Relaxed structures: MgZn2O3

In MgZn2O3, one O atom in 12 (next to 3 Mg and 1 Zn) was replaced by H, N or F. All runs used one cell of 24 atoms, in which the atoms and the lattice relaxed.

H substituting for O (next to 3 Mg and 1 Zn) in MgZn2O3 (P3m1), 1 in 12, relaxed in r2SCAN (VASP):
{"group": "P3m1", "cell": {"a": 6.517, "c": 7.89}, "sites": [["H", "1a", 0, 0, 0.914], ["Mg", "1c", "2/3", "1/3", 0.9986], ["Mg", "3d", 0.1744, 0.3488, 0.0016], ["O", "1b", "1/3", "2/3", 0.5857], ["O", "1c", "2/3", "1/3", 0.2476], ["O", "3d", 0.1655, 0.331, 0.2467], ["O", "3d", 0.3334, 0.1667, 0.5883], ["O", "3d", 0.5003, 0.0007, 0.9207], ["Zn", "1a", 0, 0, 0.6478], ["Zn", "1b", "1/3", "2/3", 0.3354], ["Zn", "3d", 0.0015, 0.5007, 0.6652], ["Zn", "3d", 0.3358, 0.1679, 0.3344]]}

H substituting for O (next to 3 Mg and 1 Zn) in MgZn2O3 (P3m1), 1 in 12, relaxed in PBEsol (Quantum ESPRESSO):
{"group": "P3m1", "cell": {"a": 6.514, "c": 7.855}, "sites": [["H", "1a", 0, 0, 0.905], ["Mg", "1c", "2/3", "1/3", 0.9995], ["Mg", "3d", 0.1743, 0.3486, 0.0008], ["O", "1b", "1/3", "2/3", 0.5852], ["O", "1c", "2/3", "1/3", 0.2507], ["O", "3d", 0.1653, 0.3305, 0.2478], ["O", "3d", 0.3321, 0.1661, 0.5893], ["O", "3d", 0.5006, 0.0011, 0.9197], ["Zn", "1a", 0, 0, 0.6549], ["Zn", "1b", "1/3", "2/3", 0.3342], ["Zn", "3d", 0.0014, 0.5007, 0.6642], ["Zn", "3d", 0.335, 0.1675, 0.3349]]}

N substituting for O (next to 3 Mg and 1 Zn) in MgZn2O3 (P3m1), 1 in 12, spin-polarized, relaxed in r2SCAN (VASP):
{"group": "P3m1", "cell": {"a": 6.458, "c": 7.936}, "sites": [["Mg", "1c", "2/3", "1/3", 0.9963], ["Mg", "3d", 0.1697, 0.3394, 0.0021], ["N", "1a", 0, 0, 0.91], ["O", "1b", "1/3", "2/3", 0.5869], ["O", "1c", "2/3", "1/3", 0.2443], ["O", "3d", 0.168, 0.3359, 0.2495], ["O", "3d", 0.3348, 0.1674, 0.5801], ["O", "3d", 0.5, 0.0001, 0.9188], ["Zn", "1a", 0, 0, 0.67], ["Zn", "1b", "1/3", "2/3", 0.3387], ["Zn", "3d", 0.3343, 0.1671, 0.332], ["Zn", "3d", 0.5006, 0.0012, 0.6687]]}

N substituting for O (next to 3 Mg and 1 Zn) in MgZn2O3 (P3m1), 1 in 12, spin-polarized, relaxed in PBEsol (Quantum ESPRESSO):
{"group": "P3m1", "cell": {"a": 6.452, "c": 7.925}, "sites": [["Mg", "1c", "2/3", "1/3", 0.9961], ["Mg", "3d", 0.1692, 0.3385, 0.0015], ["N", "1a", 0, 0, 0.9096], ["O", "1b", "1/3", "2/3", 0.5874], ["O", "1c", "2/3", "1/3", 0.2455], ["O", "3d", 0.168, 0.3361, 0.2505], ["O", "3d", 0.3345, 0.1673, 0.5801], ["O", "3d", 0.5001, 0.0002, 0.9174], ["Zn", "1a", 0, 0, 0.6714], ["Zn", "1b", "1/3", "2/3", 0.3397], ["Zn", "3d", 0.3339, 0.1669, 0.3322], ["Zn", "3d", 0.5008, 0.0016, 0.6684]]}

F substituting for O (next to 3 Mg and 1 Zn) in MgZn2O3 (P3m1), 1 in 12, relaxed in r2SCAN (VASP):
{"group": "P3m1", "cell": {"a": 6.512, "c": 7.95}, "sites": [["F", "1a", 0, 0, 0.9427], ["Mg", "1c", "2/3", "1/3", 0.9963], ["Mg", "3d", 0.1739, 0.3477, 0.0038], ["O", "1b", "1/3", "2/3", 0.5861], ["O", "1c", "2/3", "1/3", 0.2435], ["O", "3d", 0.0002, 0.5001, 0.9211], ["O", "3d", 0.1664, 0.3327, 0.2483], ["O", "3d", 0.3378, 0.1689, 0.5849], ["Zn", "1a", 0, 0, 0.6204], ["Zn", "1b", "1/3", "2/3", 0.3375], ["Zn", "3d", 0.0023, 0.5011, 0.668], ["Zn", "3d", 0.3379, 0.169, 0.3318]]}

F substituting for O (next to 3 Mg and 1 Zn) in MgZn2O3 (P3m1), 1 in 12, relaxed in PBEsol (Quantum ESPRESSO):
{"group": "P3m1", "cell": {"a": 6.513, "c": 7.923}, "sites": [["F", "1a", 0, 0, 0.9396], ["Mg", "1c", "2/3", "1/3", 0.9963], ["Mg", "3d", 0.1738, 0.3476, 0.0035], ["O", "1b", "1/3", "2/3", 0.5862], ["O", "1c", "2/3", "1/3", 0.2454], ["O", "3d", 0.0001, 0.5, 0.9202], ["O", "3d", 0.1663, 0.3326, 0.2499], ["O", "3d", 0.3376, 0.1688, 0.5856], ["Zn", "1a", 0, 0, 0.6191], ["Zn", "1b", "1/3", "2/3", 0.3373], ["Zn", "3d", 0.0026, 0.5013, 0.6674], ["Zn", "3d", 0.3379, 0.1689, 0.3321]]}
